Relaxed structures: Mn4O3S3

Biaxial strain was applied to Mn4O3S3 in the (0001) plane. Positive strain is tensile. Indices refer to the conventional cell of the ordered crystal (R32). The atoms and the rest of the lattice relaxed, so that the only stress is the imposed one.

Mn4O3S3 (R32), spin-polarized, relaxed in PBE (GPAW):
{"group": "R32", "cell": {"a": 5.496, "c": 15.149}, "sites": [["Mn", "6c", 0, 0, 0.086], ["Mn", "6c", 0, 0, 0.3805], ["O", "9d", 0, 0.2827, 0], ["S", "9e", 0, 0.6812, 0.5]]}

Mn4O3S3 (R32), -1.5% biaxial strain in the (0001) plane, spin-polarized, relaxed in PBE (GPAW):
{"group": "R3", "cell": {"a": 5.413, "c": 15.303}, "sites": [["Mn", "3a", 0, 0, 0.0857], ["Mn", "3a", 0, 0, 0.3828], ["Mn", "3a", 0, 0, 0.6169], ["Mn", "3a", 0, 0, 0.9144], ["O", "9b", 0.0465, 0.3797, "2/3"], ["S", "9b", 0.0001, 0.6811, 0.5]]}

Mn4O3S3 (R32), +1.5% biaxial strain in the (0001) plane, spin-polarized, relaxed in PBE (GPAW):
{"group": "R3", "cell": {"a": 5.578, "c": 14.984}, "sites": [["Mn", "3a", 0, 0, 0.0862], ["Mn", "3a", 0, 0, 0.3782], ["Mn", "3a", 0, 0, 0.6218], ["Mn", "3a", 0, 0, 0.9138], ["O", "9b", 0, 0.2792, 0], ["S", "9b", 0.0001, 0.6812, 0.5]]}

Mn4O3S3 (R32), +3% biaxial strain in the (0001) plane, spin-polarized, relaxed in PBE (GPAW):
{"group": "R32", "cell": {"a": 5.661, "c": 14.813}, "sites": [["Mn", "6c", 0, 0, 0.0864], ["Mn", "6c", 0, 0, 0.3764], ["O", "9d", 0, 0.2758, 0], ["S", "9e", 0, 0.681, 0.5]]}

Mn4O3S3 (R32), +3% biaxial strain in the (0001) plane, other dimensions held, spin-polarized, relaxed in PBE (GPAW):
{"group": "R3", "cell": {"a": 5.661, "c": 15.147}, "sites": [["Mn", "3a", 0, 0, 0.0856], ["Mn", "3a", 0, 0, 0.377], ["Mn", "3a", 0, 0, 0.6233], ["Mn", "3a", 0, 0, 0.9142], ["O", "9b", 0.0002, 0.2748, 0], ["S", "9b", 0.0139, 0.667, 0.1666]]}
